Relaxed structures: Ti2NbAl9

One point defect at a time was put into Ti2NbAl9: Al vacancy (site 5 of 5); Ti vacancy; Nb-on-Ti antisite. The perfect cell has 36 atoms. Its lattice was held, and the atoms relaxed.

A neutral Al vacancy (site 5 of 5) in Ti2NbAl9 (C2/m), 36-atom cell, relaxed in PBEsol:
35
Lattice="4.6928 -5.7217 0.0023 4.6928 5.7217 0.0023 -4.6743 0 10.4546" pbc="T T T"
Nb 4.692 -1.901 0.002
Nb 4.692 1.901 0.002
Al 1.95 -1.939 0.895
Al 6.649 0 0.887
Al 1.95 1.939 0.895
Al 3.924 -3.811 1.763
Al 3.934 0 1.81
Al 3.924 3.811 1.763
Al 1.198 0 2.61
Al 5.842 -1.827 2.677
Al 5.842 1.827 2.677
Ti 3.12 -1.943 3.498
Ti -1.521 0 3.478
Ti 3.12 1.943 3.498
Al 0.397 -1.923 4.352
Al 0.397 1.923 4.352
Al 2.32 -3.846 5.22
Al 2.409 0 5.221
Al 2.32 3.846 5.22
Al 4.335 -1.855 6.048
Al 4.335 1.855 6.048
Al -0.371 0 6.095
Ti 1.573 -1.905 6.952
Ti -3.119 0 6.997
Ti 1.573 1.905 6.952
Al -1.166 -1.921 7.821
Al 3.54 0 7.83
Al -1.166 1.921 7.821
Al 0.793 -3.807 8.69
Al 0.785 0 8.681
Al 0.793 3.807 8.69
Al 2.755 -1.903 9.583
Al -1.936 0 9.605
Al 2.755 1.903 9.583
Nb -4.671 0 10.451

A neutral Ti vacancy in Ti2NbAl9 (C2/m), 36-atom cell, relaxed in PBEsol:
35
Lattice="4.6928 -5.7217 0.0023 4.6928 5.7217 0.0023 -4.6743 0 10.4546" pbc="T T T"
Nb 4.701 -1.922 0.025
Nb 9.38 0 0.013
Nb 4.701 1.922 0.025
Al 6.642 0 0.817
Al 1.966 -1.915 0.862
Al 1.966 1.915 0.862
Al 3.947 0 1.78
Al 3.884 -3.924 1.871
Al 3.884 3.924 1.871
Al 5.847 -1.951 2.596
Al 1.244 0 2.587
Al 5.847 1.951 2.596
Ti 3.145 -1.911 3.488
Ti 3.145 1.911 3.488
Al 0.44 -1.95 4.389
Al 5.049 0 4.395
Al 0.44 1.95 4.389
Al 2.396 -3.93 5.134
Al 2.396 3.93 5.134
Al 2.336 0 5.219
Al 4.302 -1.916 6.113
Al -0.376 0 6.148
Al 4.302 1.916 6.113
Ti 1.561 -1.922 6.943
Ti 1.561 1.922 6.943
Ti 6.26 0 6.971
Al -1.176 -1.911 7.833
Al 3.517 0 7.836
Al -1.176 1.911 7.833
Al 0.788 -3.818 8.691
Al 0.782 0 8.691
Al 0.788 3.818 8.691
Al 2.757 -1.913 9.586
Al -1.941 0 9.582
Al 2.757 1.913 9.586

A neutral Nb-on-Ti antisite in Ti2NbAl9 (C2/m), 36-atom cell, relaxed in PBEsol:
36
Lattice="4.6928 -5.7217 0.0023 4.6928 5.7217 0.0023 -4.6743 0 10.4546" pbc="T T T"
Nb 9.382 0 0.008
Al 1.958 -1.907 0.876
Al 6.645 0 0.87
Al 1.958 1.907 0.876
Al 3.918 -3.803 1.758
Al 3.919 0 1.771
Al 3.918 3.803 1.758
Al 5.874 -1.911 2.621
Al 1.198 0 2.623
Al 5.874 1.911 2.621
Ti 3.143 -1.909 3.493
Nb -1.549 0 3.486
Ti 3.143 1.909 3.493
Al 0.412 -1.912 4.363
Al 5.086 0 4.36
Al 0.412 1.912 4.363
Al 2.36 -3.806 5.242
Al 2.36 0 5.229
Al 2.36 3.806 5.242
Al 4.313 -1.905 6.096
Al -0.371 0 6.102
Al 4.313 1.905 6.096
Ti 1.572 -1.907 6.969
Ti 6.263 0 6.969
Ti 1.572 1.907 6.969
Al -1.172 -1.905 7.838
Al 3.52 0 7.841
Al -1.172 1.905 7.838
Al 0.787 -3.818 8.689
Al 0.79 0 8.688
Al 0.787 3.818 8.689
Al 2.749 -1.907 9.583
Al -1.942 0 9.584
Al 2.749 1.907 9.583
Nb 0.016 -1.906 10.454
Nb 0.016 1.906 10.454
